Computed properties of Ge3Si3N8 (P31c)

The starting structure is that of Si3N4 (P31c), with half of the Si replaced by Ge in one ordered arrangement.

We optimised the atoms and lattice with plane-wave PBE in VASP, keeping the symmetry. For comparison we relaxed it with the machine-learned potential PET-OMat-S.

Computing times, on virtual CPUs of a shared server
Method | k-points | One run
PBE (VASP) | 4×3×3 | not given
HSE06@PBE (GPAW) | 2×2×2 | 3.5 min on 6 CPUs
PET-OMat-S | n/a | under 1 s on 1 CPU
One run is the wall time to compute the 28-atom cell from scratch, at fixed geometry with those k-points, plus any analysis of its bands, orbitals and charges, which differs between methods.

data_Ge3Si3N8
_symmetry_space_group_name_H-M 'P31c'
_symmetry_Int_Tables_number 159
_cell_length_a 8.023
_cell_length_b 8.023
_cell_length_c 5.832
_cell_angle_alpha 90
_cell_angle_beta 90
_cell_angle_gamma 120
loop_
_atom_site_label
_atom_site_fract_x
_atom_site_fract_y
_atom_site_fract_z
N1 0.3305 0.388 0.0258
N2 0 0 0.0097
N3 0.0038 0.3089 0.2631
N4 0.3333 0.6667 0.3879
Si1 0.0805 0.2475 0.0102
Ge1 0.0797 0.5701 0.303

Si has 4 N at 1.74 to 1.76 Å; Ge has 4 N at 1.84 to 1.88 Å.

Formation energy (eV/atom): PBE gives −0.570, PET-OMat-S gives −0.637
Bulk modulus (GPa): PBE gives 191, PET-OMat-S gives 190
Shear modulus (GPa): PBE gives 110, PET-OMat-S gives 111

At 0 K, PBE finds no imaginary vibration at the zone centre.